Computed properties of Zn4GaAl7 (R3m)

This crystal was built from Cu4GaAl7 (Cm; itself made from Al2Cu by substitution) by replacing Cu by Zn.

PBEsol: plane-wave DFT (VASP), gave the structure
MACE-MPA-0: machine-learned potential, relaxed for itself

Computing times, on virtual CPUs of a shared server
Method | k-points | One run
PBEsol (VASP) | 9×9×9 | 2.2 min on 6 CPUs
MACE-MPA-0 | n/a | under 1 s on 1 CPU
One run is the wall time to compute the 12-atom cell from scratch, at fixed geometry with those k-points, plus any analysis of its bands, orbitals and charges, which differs between methods.

The density of states is a broadened average over interpolated bands, and can be 20% or more from the value at the Fermi level itself.

Formation energy (eV/atom): PBEsol gives 0.051, MACE-MPA-0 gives 0.056
Volume per atom (Å³): PBEsol gives 17.45, MACE-MPA-0 gives 17.76
Bulk modulus (GPa): MACE-MPA-0 gives 60
Density of states within 0.4 eV of E_F (states/eV per atom): PBEsol gives 0.29

It has no band gap in PBEsol, and the states at the Fermi level are mainly Zn p, Al p and Al s.

At 0 K, MACE-MPA-0 finds no imaginary vibration in a supercell of 48 atoms. In PBEsol it is unstable against its elements.

{"space_group": "R3m (No. 160, hexagonal axes)", "abc_angstrom": [4.198, 4.198, 41.165], "angles": [90, 90, 120], "sites": [["Al", "3a", 0, 0, 0.6871], ["Al", "3a", 0, 0, 0.3127], ["Al", "3a", 0, 0, 0.9375], ["Al", "3a", 0, 0, 0.5625], ["Al", "3a", 0, 0, 0.1876], ["Al", "3a", 0, 0, 0.8124], ["Al", "3a", 0, 0, 0.4377], ["Zn", "3a", 0, 0, 0.6248], ["Zn", "3a", 0, 0, 0.875], ["Zn", "3a", 0, 0, 0.1252], ["Zn", "3a", 0, 0, 0.3751], ["Ga", "3a", 0, 0, 0.0625]]}